Relaxed structures: HfZrO4

A uniaxial stress strained HfZrO4 along [001]. Positive strain is tensile. Indices refer to the conventional cell of the ordered crystal (Pc). The atoms and the rest of the lattice relaxed, so that the only stress is the imposed one.

HfZrO4 (Pc), +0.75% uniaxial strain along [001], relaxed in PBEsol (VASP):
{"group": "Pc", "cell": {"a": 5.106, "b": 5.17, "c": 5.31, "beta": 99.74}, "sites": [["Hf", "2a", 0.278, 0.2066, 0.7075], ["O", "2a", 0.0698, 0.0794, 0.348], ["O", "2a", 0.4455, 0.493, 0.978], ["O", "2a", 0.5495, 0.0078, 0.0199], ["O", "2a", 0.9334, 0.4161, 0.6564], ["Zr", "2a", 0.7237, 0.293, 0.2902]]}

HfZrO4 (Pc), +1.5% uniaxial strain along [001], relaxed in PBEsol (VASP):
{"group": "Pc", "cell": {"a": 5.105, "b": 5.154, "c": 5.349, "beta": 99.87}, "sites": [["Hf", "2a", 0.2778, 0.2062, 0.7076], ["O", "2a", 0.0673, 0.0739, 0.3529], ["O", "2a", 0.4458, 0.4935, 0.9765], ["O", "2a", 0.5493, 0.0071, 0.0213], ["O", "2a", 0.936, 0.4215, 0.6515], ["Zr", "2a", 0.7238, 0.2932, 0.2901]]}

HfZrO4 (Pc), +2.25% uniaxial strain along [001], relaxed in PBEsol (VASP):
{"group": "Pc", "cell": {"a": 5.103, "b": 5.139, "c": 5.389, "beta": 99.97}, "sites": [["Hf", "2a", 0.2775, 0.206, 0.7079], ["O", "2a", 0.065, 0.069, 0.3573], ["O", "2a", 0.4461, 0.494, 0.975], ["O", "2a", 0.5491, 0.0065, 0.0228], ["O", "2a", 0.9383, 0.4263, 0.647], ["Zr", "2a", 0.724, 0.2935, 0.29]]}

HfZrO4 (Pc), +2.25% uniaxial strain along [001], other dimensions held, relaxed in PBEsol (VASP):
{"group": "Pc", "cell": {"a": 5.108, "b": 5.186, "c": 5.389, "beta": 99.81}, "sites": [["Hf", "2a", 0.2773, 0.2055, 0.7082], ["O", "2a", 0.0663, 0.0721, 0.3552], ["O", "2a", 0.4468, 0.4933, 0.9745], ["O", "2a", 0.5485, 0.0071, 0.0234], ["O", "2a", 0.937, 0.4233, 0.6491], ["Zr", "2a", 0.7241, 0.2939, 0.2896]]}
